Relaxed structures: Ta2WMoSe8

One point defect at a time was put into Ta2WMoSe8: W-on-Se antisite (site 5 of 8); Mo-on-Se antisite (site 7 of 8); Ta vacancy (site 1 of 2). The perfect cell has 24 atoms. Its lattice was held, and the atoms relaxed.

Ta2WMoSe8 (P1), relaxed in r2SCAN+rVV10:
24
Lattice="0 -6.7609 0 1.2034 3.3805 -5.7442 12.0644 -1.6902 5.5203" pbc="T T T"
Ta 4.169 -1.691 -4.104
Ta 4.169 1.69 -4.104
Se 2.336 -3.381 -3.495
Se 2.336 0 -3.495
Se 5.601 -3.381 -2.81
Se 5.601 -0.001 -2.81
Mo 3.575 -3.381 -1.266
Mo 3.575 0 -1.266
Se 1.775 -5.071 -0.649
Se 1.775 -1.691 -0.649
Se 8.303 -3.38 -0.244
Se 8.303 0 -0.244
Se 4.976 -5.071 0.021
Se 4.976 -1.691 0.021
Se 11.483 -3.38 0.422
Se 11.483 0 0.422
W 9.687 -5.07 1.073
W 9.687 -1.69 1.073
Se 7.648 -5.07 2.583
Se 7.648 -1.69 2.583
Se 10.95 -5.07 3.276
Se 10.95 -1.69 3.276
Ta 9.105 -6.76 3.85
Ta 9.105 -3.38 3.85

Ta2WMoSe8 (P1), relaxed in rVV10:
24
Lattice="0 -6.8533 0 1.2231 3.4266 -5.8241 12.1237 -1.7133 5.5681" pbc="T T T"
Ta 4.205 -1.713 -4.183
Ta 4.205 1.713 -4.183
Se 2.34 -3.427 -3.553
Se 2.34 0 -3.553
Se 5.657 -3.427 -2.856
Se 5.657 -0.001 -2.856
Mo 3.596 -3.427 -1.284
Mo 3.596 0 -1.284
Se 1.758 -5.14 -0.672
Se 1.758 -1.713 -0.672
Se 8.328 -3.427 -0.271
Se 8.328 0 -0.271
Se 5.034 -5.14 0.015
Se 5.034 -1.713 0.015
Se 11.577 -3.427 0.411
Se 11.577 0 0.411
W 9.744 -5.14 1.065
W 9.744 -1.713 1.065
Se 7.666 -5.139 2.598
Se 7.666 -1.713 2.598
Se 11.029 -5.14 3.305
Se 11.029 -1.713 3.305
Ta 9.15 -6.853 3.89
Ta 9.15 -3.427 3.89

A neutral W-on-Se antisite (site 5 of 8) in Ta2WMoSe8 (P1), 24-atom cell, relaxed in r2SCAN+rVV10:
24
Lattice="0 -6.7609 0 1.2034 3.3805 -5.7442 12.0644 -1.6902 5.5203" pbc="T T T"
Ta 4.084 -1.65 -4.079
Ta 4.084 1.652 -4.078
Se 2.236 0.001 -3.472
Se 2.255 -3.38 -3.43
Se 5.491 -3.38 -2.786
Se 5.54 0.001 -2.776
Mo 3.485 0 -1.262
Mo 3.497 -3.379 -1.199
Se 1.682 -5.064 -0.626
Se 1.682 -1.694 -0.626
Se 8.359 -3.361 -0.265
Se 8.361 -0.021 -0.265
Se 4.892 -5.087 0.054
Se 4.894 -1.672 0.056
Se 11.583 -3.355 0.426
Se 11.584 -0.026 0.427
W 9.744 -1.691 1.006
W 9.772 -5.071 1.102
Se 7.634 -5.071 2.526
Se 7.754 -1.691 2.542
W 11.156 -5.074 3.171
Se 11.032 -1.69 3.212
Ta 9.205 -6.677 3.828
Ta 9.208 -3.467 3.827

A neutral W-on-Se antisite (site 5 of 8) in Ta2WMoSe8 (P1), 24-atom cell, relaxed in rVV10:
24
Lattice="0 -6.8533 0 1.2231 3.4266 -5.8241 12.1237 -1.7133 5.5681" pbc="T T T"
Ta 4.142 -1.69 -4.151
Ta 4.142 1.693 -4.15
Se 2.274 -3.425 -3.496
Se 2.272 0.001 -3.527
Se 5.583 -3.426 -2.83
Se 5.609 0.002 -2.82
Mo 3.526 0 -1.272
Mo 3.546 -3.424 -1.236
Se 1.69 -5.127 -0.646
Se 1.69 -1.723 -0.645
Se 8.365 -3.409 -0.291
Se 8.367 -0.02 -0.291
Se 4.967 -5.149 0.047
Se 4.97 -1.701 0.05
Se 11.654 -3.399 0.409
Se 11.654 -0.03 0.41
W 9.775 -1.715 1.002
W 9.812 -5.141 1.101
Se 7.63 -5.141 2.538
Se 7.746 -1.715 2.554
W 11.199 -5.143 3.212
Se 11.092 -1.714 3.241
Ta 9.228 -6.773 3.86
Ta 9.23 -3.51 3.86

A neutral Mo-on-Se antisite (site 7 of 8) in Ta2WMoSe8 (P1), 24-atom cell, relaxed in r2SCAN+rVV10:
24
Lattice="0 -6.7609 0 1.2034 3.3805 -5.7442 12.0644 -1.6902 5.5203" pbc="T T T"
Ta 4.221 -1.687 -4.122
Ta 4.249 1.687 -4.121
Se 2.415 -3.387 -3.495
Se 2.409 0.006 -3.494
Se 5.677 -3.368 -2.818
Se 5.681 -0.013 -2.818
Mo 3.648 -3.371 -1.26
Mo 3.65 -0.009 -1.263
Se 1.842 -5.073 -0.658
Se 1.838 -1.688 -0.652
Se 8.207 -3.357 -0.215
Se 8.207 -0.023 -0.215
Se 5.045 -5.071 0.032
Se 5.05 -1.69 0.018
Se 11.429 -3.372 0.443
Se 11.427 -0.008 0.442
W 9.664 -1.69 1.049
W 9.576 -5.07 1.155
Mo 7.468 -5.073 2.499
Se 7.604 -1.689 2.559
Se 10.994 -5.07 3.293
Se 10.863 -1.691 3.26
Ta 9.027 -6.664 3.848
Ta 9.025 -3.478 3.847

A neutral Mo-on-Se antisite (site 7 of 8) in Ta2WMoSe8 (P1), 24-atom cell, relaxed in rVV10:
24
Lattice="0 -6.8533 0 1.2231 3.4266 -5.8241 12.1237 -1.7133 5.5681" pbc="T T T"
Ta 4.24 -1.711 -4.204
Ta 4.268 1.712 -4.204
Se 2.4 -3.433 -3.565
Se 2.395 0.006 -3.564
Se 5.72 -3.414 -2.873
Se 5.722 -0.012 -2.873
Mo 3.653 -3.417 -1.293
Mo 3.655 -0.009 -1.294
Se 1.813 -5.142 -0.689
Se 1.808 -1.711 -0.682
Se 8.251 -3.402 -0.235
Se 8.251 -0.026 -0.235
Se 5.082 -5.14 0.014
Se 5.088 -1.713 0.003
Se 11.534 -3.419 0.44
Se 11.532 -0.008 0.439
W 9.739 -1.714 1.057
W 9.639 -5.14 1.164
Mo 7.508 -5.142 2.537
Se 7.637 -1.713 2.583
Se 11.094 -5.14 3.33
Se 10.962 -1.714 3.299
Ta 9.088 -6.755 3.888
Ta 9.087 -3.525 3.887

A neutral Ta vacancy (site 1 of 2) in Ta2WMoSe8 (P1), 24-atom cell, relaxed in r2SCAN+rVV10:
23
Lattice="0 -6.7609 0 1.2034 3.3805 -5.7442 12.0644 -1.6902 5.5203" pbc="T T T"
Ta 4.152 -1.651 -4.108
Ta 4.153 1.616 -4.095
Se 2.356 -3.396 -3.489
Se 2.272 -0.016 -3.516
Se 5.554 -3.396 -2.808
Se 5.623 -0.021 -2.799
Mo 3.548 -0.005 -1.31
Mo 3.54 -3.397 -1.227
Se 1.745 -5.099 -0.649
Se 1.757 -1.682 -0.642
Se 8.364 0.047 -0.181
Se 4.954 -5.105 0.022
Se 4.938 -1.675 0.009
Se 8.071 -3.364 0.076
Se 11.322 -3.269 0.103
Se 11.469 0.077 0.418
W 9.704 -4.923 1.143
W 9.76 -1.733 1.107
Se 7.563 -1.926 2.387
Se 7.881 -5.326 2.837
Se 11.166 -4.811 3.134
Se 10.925 -1.663 3.228
Ta 9.103 -3.383 3.786

A neutral Ta vacancy (site 1 of 2) in Ta2WMoSe8 (P1), 24-atom cell, relaxed in rVV10:
23
Lattice="0 -6.8533 0 1.2231 3.4266 -5.8241 12.1237 -1.7133 5.5681" pbc="T T T"
Ta 4.192 -1.684 -4.179
Ta 4.196 1.644 -4.16
Se 2.284 -0.017 -3.571
Se 2.358 -3.444 -3.549
Se 5.623 -3.443 -2.85
Se 5.681 -0.025 -2.839
Mo 3.569 -3.447 -1.254
Mo 3.572 -0.005 -1.322
Se 1.733 -5.166 -0.667
Se 1.751 -1.712 -0.657
Se 8.372 0.032 -0.2
Se 5.015 -5.173 0.02
Se 8.126 -3.436 -0.028
Se 4.997 -1.704 0.006
Se 11.431 -3.313 0.096
Se 11.537 0.075 0.404
W 9.739 -4.986 1.118
W 9.803 -1.77 1.097
Se 7.598 -1.881 2.46
Se 7.886 -5.381 2.847
Se 11.222 -4.874 3.158
Se 11.016 -1.712 3.255
Ta 9.12 -3.416 3.824
